Relaxed structures: YNiC2

Films of YNiC2 with (010) faces were cut to different thicknesses. Each has the bulk's composition, and bare surfaces. Indices refer to the conventional cell of the ordered crystal (Amm2). The in-plane lattice was held at the bulk's, and all atoms relaxed.

The (010) surface of YNiC2 (Amm2), 4.5 Å film, relaxed in r2SCAN (VASP):
8
Lattice="5.9852 0 0 0 3.6087 0 0 0 16.6156" pbc="T T F"
C 1.206 1.804 6.705
Ni 5.362 1.804 7.14
Y 2.857 0 7.181
C 1.211 1.804 8.055
C 4.203 1.804 8.561
Y 5.849 0 9.434
Ni 2.37 1.804 9.475
C 4.198 1.804 9.911

The (010) surface of YNiC2 (Amm2), 4.5 Å film, relaxed in PBEsol (Quantum ESPRESSO):
8
Lattice="5.9293 0 0 0 3.5523 0 0 0 16.6156" pbc="T T F"
C 1.199 1.776 6.706
Ni 5.317 1.776 7.135
Y 2.828 0 7.194
C 1.193 1.776 8.067
C 4.158 1.776 8.549
Y 5.793 0 9.421
Ni 2.352 1.776 9.481
C 4.163 1.776 9.909

The (010) surface of YNiC2 (Amm2), 6.7 Å film, relaxed in r2SCAN (VASP):
12
Lattice="5.9852 0 0 0 3.6087 0 0 0 18.8572" pbc="T T F"
C 1.154 1.804 6.585
Y 2.93 0 7.151
Ni 5.318 1.804 7.241
C 1.25 1.804 7.909
C 4.159 1.804 8.73
Y 5.942 0 9.429
Ni 2.33 1.804 9.429
C 4.159 1.804 10.127
C 1.25 1.804 10.948
Ni 5.318 1.804 11.616
Y 2.93 0 11.706
C 1.154 1.804 12.272

The (010) surface of YNiC2 (Amm2), 6.7 Å film, relaxed in PBEsol (Quantum ESPRESSO):
12
Lattice="5.9293 0 0 0 3.5523 0 0 0 18.8572" pbc="T T F"
C 1.143 1.776 6.583
Y 2.896 0 7.161
Ni 5.276 1.776 7.24
C 1.239 1.776 7.919
C 4.12 1.776 8.726
Y 5.883 0 9.429
Ni 2.306 1.776 9.429
C 4.12 1.776 10.131
C 1.239 1.776 10.939
Ni 5.276 1.776 11.617
Y 2.896 0 11.696
C 1.143 1.776 12.274

The (010) surface of YNiC2 (Amm2), 9.0 Å film, relaxed in r2SCAN (VASP):
16
Lattice="5.9852 0 0 0 3.6087 0 0 0 21.0987" pbc="T T F"
C 1.155 1.804 6.635
Y 2.913 0 7.158
Ni 5.311 1.804 7.204
C 1.233 1.804 7.964
C 4.143 1.804 8.682
Y 5.962 0 9.403
Ni 2.336 1.804 9.481
C 4.203 1.804 10.059
C 1.211 1.804 11.04
Ni 5.329 1.804 11.618
Y 2.97 0 11.695
C 1.151 1.804 12.416
C 4.226 1.804 13.135
Y 5.905 0 13.941
Ni 2.318 1.804 13.895
C 4.148 1.804 14.464

The (010) surface of YNiC2 (Amm2), 9.0 Å film, relaxed in PBEsol (Quantum ESPRESSO):
16
Lattice="5.9293 0 0 0 3.5523 0 0 0 21.0987" pbc="T T F"
C 1.146 1.776 6.635
Y 2.879 0 7.173
Ni 5.269 1.776 7.207
C 1.224 1.776 7.975
C 4.105 1.776 8.679
Y 5.903 0 9.403
Ni 2.313 1.776 9.484
C 4.164 1.776 10.064
C 1.199 1.776 11.035
Ni 5.277 1.776 11.614
Y 2.939 0 11.695
C 1.14 1.776 12.419
C 4.189 1.776 13.123
Y 5.843 0 13.926
Ni 2.304 1.776 13.892
C 4.111 1.776 14.464
